Relaxed structures: CrRh2

Films of CrRh2 with (010) faces were cut to different thicknesses. Each has the bulk's composition, and bare surfaces. Indices refer to the conventional cell of the ordered crystal (Cmcm). On the hexagonal axes of the simpler crystal in which Cr and Rh aren't told apart, (010) is of the type {10-10}. The in-plane lattice was held at the bulk's, and all atoms relaxed.

CrRh2 (Cmcm), relaxed in LDA (our DFT code):
{"group": "Cmcm", "cell": {"a": 2.635, "b": 13.593, "c": 4.177}, "sites": [["Cr", "4c", 0, 0.1113, 0.75], ["Rh", "4c", 0, 0.2247, 0.25], ["Rh", "4c", 0, 0.4445, 0.75]]}

CrRh2 (Cmcm), relaxed in r2SCAN+rVV10 (our DFT code):
{"group": "Cmcm", "cell": {"a": 2.66, "b": 13.7, "c": 4.219}, "sites": [["Cr", "4c", 0, 0.1112, 0.75], ["Rh", "4c", 0, 0.2252, 0.25], ["Rh", "4c", 0, 0.4444, 0.75]]}

The (010) surface of CrRh2 (Cmcm), 6.8 Å film, relaxed in r2SCAN (our DFT code):
6
Lattice="4.2312 0 0 0 2.6678 0 0 0 18.3256" pbc="T T F"
Rh 3.173 1.334 6.479
Cr 1.058 0 7.342
Rh 3.173 0 8.768
Rh 1.058 1.334 9.557
Cr 3.173 1.334 10.984
Rh 1.058 0 11.847

The (010) surface of CrRh2 (Cmcm), 6.8 Å film, relaxed in PBEsol (GPAW):
6
Lattice="4.2192 0 0 0 2.6607 0 0 0 18.3256" pbc="T T F"
Rh 3.164 1.33 6.492
Cr 1.055 0 7.333
Rh 3.164 0 8.772
Rh 1.055 1.33 9.553
Cr 3.164 1.33 10.993
Rh 1.055 0 11.834

The (010) surface of CrRh2 (Cmcm), 6.8 Å film, relaxed in LDA (our DFT code):
6
Lattice="4.1768 0 0 0 2.6354 0 0 0 18.3256" pbc="T T F"
Rh 3.133 1.318 6.525
Cr 1.044 0 7.345
Rh 3.133 0 8.78
Rh 1.044 1.318 9.545
Cr 3.133 1.318 10.98
Rh 1.044 0 11.8

The (010) surface of CrRh2 (Cmcm), 6.8 Å film, relaxed in r2SCAN+rVV10 (our DFT code):
6
Lattice="4.2194 0 0 0 2.6598 0 0 0 18.3256" pbc="T T F"
Rh 3.165 1.33 6.483
Cr 1.055 0 7.342
Rh 3.165 0 8.769
Rh 1.055 1.33 9.557
Cr 3.165 1.33 10.983
Rh 1.055 0 11.843

The (010) surface of CrRh2 (Cmcm), 13.7 Å film, relaxed in LDA (our DFT code):
12
Lattice="4.1768 0 0 0 2.6354 0 0 0 25.1707" pbc="T T F"
Rh 3.133 1.318 6.542
Cr 1.044 0 7.359
Rh 3.133 0 8.808
Rh 1.044 1.318 9.54
Cr 3.133 1.318 11.068
Rh 1.044 0 11.83
Rh 3.133 0 13.341
Cr 1.044 1.318 14.103
Rh 3.133 1.318 15.631
Rh 1.044 0 16.363
Cr 3.133 0 17.811
Rh 1.044 1.318 18.629

The (010) surface of CrRh2 (Cmcm), 13.7 Å film, relaxed in r2SCAN+rVV10 (our DFT code):
12
Lattice="4.2194 0 0 0 2.6598 0 0 0 25.1707" pbc="T T F"
Rh 3.165 1.33 6.472
Cr 1.055 0 7.324
Rh 3.165 0 8.772
Rh 1.055 1.33 9.512
Cr 3.165 1.33 11.052
Rh 1.055 0 11.824
Rh 3.165 0 13.347
Cr 1.055 1.33 14.118
Rh 3.165 1.33 15.659
Rh 1.055 0 16.398
Cr 3.165 0 17.846
Rh 1.055 1.33 18.699

The (010) surface of CrRh2 (Cmcm), 20.5 Å film, relaxed in r2SCAN (our DFT code):
18
Lattice="4.2312 0 0 0 2.6678 0 0 0 32.0158" pbc="T T F"
Rh 3.173 1.334 6.448
Cr 1.058 0 7.302
Rh 3.173 0 8.748
Rh 1.058 1.334 9.489
Cr 3.173 1.334 11.041
Rh 1.058 0 11.807
Rh 3.173 0 13.336
Cr 1.058 1.334 14.105
Rh 3.173 1.334 15.664
Rh 1.058 0 16.351
Cr 3.173 0 17.911
Rh 1.058 1.334 18.68
Rh 3.173 1.334 20.209
Cr 1.058 0 20.975
Rh 3.173 0 22.527
Rh 1.058 1.334 23.267
Cr 3.173 1.334 24.714
Rh 1.058 0 25.568

The (010) surface of CrRh2 (Cmcm), 20.5 Å film, relaxed in PBEsol (GPAW):
18
Lattice="4.2192 0 0 0 2.6607 0 0 0 32.0158" pbc="T T F"
Rh 3.164 1.33 6.468
Cr 1.055 0 7.302
Rh 3.164 0 8.758
Rh 1.055 1.33 9.501
Cr 3.164 1.33 11.046
Rh 1.055 0 11.811
Rh 3.164 0 13.337
Cr 1.055 1.33 14.107
Rh 3.164 1.33 15.657
Rh 1.055 0 16.358
Cr 3.164 0 17.909
Rh 1.055 1.33 18.678
Rh 3.164 1.33 20.204
Cr 1.055 0 20.969
Rh 3.164 0 22.515
Rh 1.055 1.33 23.258
Cr 3.164 1.33 24.714
Rh 1.055 0 25.547

The (010) surface of CrRh2 (Cmcm), 20.5 Å film, relaxed in LDA (our DFT code):
18
Lattice="4.1768 0 0 0 2.6354 0 0 0 32.0158" pbc="T T F"
Rh 3.133 1.318 6.567
Cr 1.044 0 7.384
Rh 3.133 0 8.83
Rh 1.044 1.318 9.564
Cr 3.133 1.318 11.095
Rh 1.044 0 11.852
Rh 3.133 0 13.364
Cr 1.044 1.318 14.125
Rh 3.133 1.318 15.66
Rh 1.044 0 16.356
Cr 3.133 0 17.891
Rh 1.044 1.318 18.652
Rh 3.133 1.318 20.164
Cr 1.044 0 20.92
Rh 3.133 0 22.452
Rh 1.044 1.318 23.186
Cr 3.133 1.318 24.632
Rh 1.044 0 25.449

The (010) surface of CrRh2 (Cmcm), 20.5 Å film, relaxed in r2SCAN+rVV10 (our DFT code):
18
Lattice="4.2194 0 0 0 2.6598 0 0 0 32.0158" pbc="T T F"
Rh 3.165 1.33 6.47
Cr 1.055 0 7.321
Rh 3.165 0 8.768
Rh 1.055 1.33 9.508
Cr 3.165 1.33 11.054
Rh 1.055 0 11.818
Rh 3.165 0 13.343
Cr 1.055 1.33 14.111
Rh 3.165 1.33 15.664
Rh 1.055 0 16.352
Cr 3.165 0 17.905
Rh 1.055 1.33 18.673
Rh 3.165 1.33 20.197
Cr 1.055 0 20.962
Rh 3.165 0 22.508
Rh 1.055 1.33 23.248
Cr 3.165 1.33 24.694
Rh 1.055 0 25.545
